Relaxed structures: Bi

Films of Bi with (11-20) faces were cut to different thicknesses. Each has the bulk's composition, and bare surfaces. The in-plane lattice was held at the bulk's, and all atoms relaxed.

Bi (R-3m), relaxed in PBEsol (SIESTA):
{"group": "R-3m", "cell": {"a": 4.548, "c": 11.67}, "sites": [["Bi", "6c", 0, 0, 0.2369]]}

The (11-20) surface of Bi (R-3m), 4.6 Å film, relaxed in PBE (Quantum ESPRESSO):
4
Lattice="6.6608 0.0034 0 -0.3337 4.8141 0 0 0 15.2895" pbc="T T F"
Bi 4.882 0.009 6.678
Bi 1.445 4.808 6.678
Bi 1.385 2.414 8.611
Bi 4.942 2.403 8.611

The (11-20) surface of Bi (R-3m), 4.6 Å film, relaxed in PBEsol (SIESTA):
4
Lattice="6.535 0.0864 0 -0.2674 4.6858 0 0 0 15.2895" pbc="T T F"
Bi 4.83 0.067 6.66
Bi 1.438 4.706 6.66
Bi 1.429 2.366 8.63
Bi 4.839 2.406 8.63

The (11-20) surface of Bi (R-3m), 6.9 Å film, relaxed in PBE (Quantum ESPRESSO):
6
Lattice="6.6608 0.0034 0 -0.3337 4.8141 0 0 0 17.5789" pbc="T T F"
Bi 4.759 0.101 6.635
Bi 1.568 4.717 6.635
Bi 1.405 2.32 8.789
Bi 4.922 2.497 8.789
Bi 4.759 0.101 10.944
Bi 1.568 4.717 10.944

The (11-20) surface of Bi (R-3m), 6.9 Å film, relaxed in PBEsol (SIESTA):
6
Lattice="6.535 0.0864 0 -0.2674 4.6858 0 0 0 17.5789" pbc="T T F"
Bi 4.697 0.144 6.619
Bi 1.57 4.628 6.619
Bi 1.429 2.287 8.789
Bi 4.839 2.485 8.789
Bi 4.697 0.144 10.96
Bi 1.57 4.628 10.96

The (11-20) surface of Bi (R-3m), 9.2 Å film, relaxed in PBE (Quantum ESPRESSO):
8
Lattice="6.6608 0.0034 0 -0.3337 4.8141 0 0 0 19.8684" pbc="T T F"
Bi 1.796 0.129 6.574
Bi 4.531 4.689 6.574
Bi 4.949 2.24 8.53
Bi 1.378 2.578 8.53
Bi 4.875 0.173 11.339
Bi 1.452 4.645 11.339
Bi 1.368 2.28 13.294
Bi 4.959 2.537 13.294

The (11-20) surface of Bi (R-3m), 9.2 Å film, relaxed in PBEsol (SIESTA):
8
Lattice="6.535 0.0864 0 -0.2674 4.6858 0 0 0 19.8684" pbc="T T F"
Bi 1.73 0.116 6.605
Bi 4.537 4.656 6.605
Bi 4.858 2.292 8.59
Bi 1.409 2.48 8.59
Bi 4.811 0.181 11.279
Bi 1.457 4.592 11.279
Bi 1.404 2.27 13.263
Bi 4.864 2.502 13.263

The (11-20) surface of Bi (R-3m), 11.4 Å film, relaxed in PBE (Quantum ESPRESSO):
10
Lattice="6.6608 0.0034 0 -0.3337 4.8141 0 0 0 22.1578" pbc="T T F"
Bi 4.8 0.098 6.669
Bi 1.527 4.719 6.669
Bi 1.391 2.329 8.725
Bi 4.936 2.489 8.725
Bi 4.788 0.115 11.079
Bi 1.539 4.702 11.079
Bi 1.391 2.329 13.433
Bi 4.936 2.489 13.433
Bi 4.8 0.098 15.489
Bi 1.527 4.719 15.489

The (11-20) surface of Bi (R-3m), 11.4 Å film, relaxed in PBEsol (SIESTA):
10
Lattice="6.535 0.0864 0 -0.2674 4.6858 0 0 0 22.1578" pbc="T T F"
Bi 4.737 0.149 6.669
Bi 1.531 4.623 6.669
Bi 1.417 2.283 8.75
Bi 4.85 2.49 8.75
Bi 4.726 0.153 11.079
Bi 1.541 4.619 11.079
Bi 1.417 2.283 13.407
Bi 4.85 2.49 13.407
Bi 4.737 0.149 15.489
Bi 1.531 4.623 15.489
